Relaxed structures: ErHfC4

In ErHfC4, every Hf atom was replaced by Sc, Ti or Zr. Each began in the structure of ErHfC4, and the atoms and the lattice relaxed within its symmetry.

ErTiC4 (Pmmm), held on the lattice of ErHfC4, spin-polarized, relaxed in PBEsol (VASP):
{"group": "Pmmm", "cell": {"a": 2.706, "b": 3.628, "c": 6.135}, "sites": [["C", "2r", 0, 0.5, 0.3775], ["C", "2t", 0.5, 0.5, 0.2552], ["Er", "1a", 0, 0, 0], ["Ti", "1d", 0.5, 0, 0.5]]}
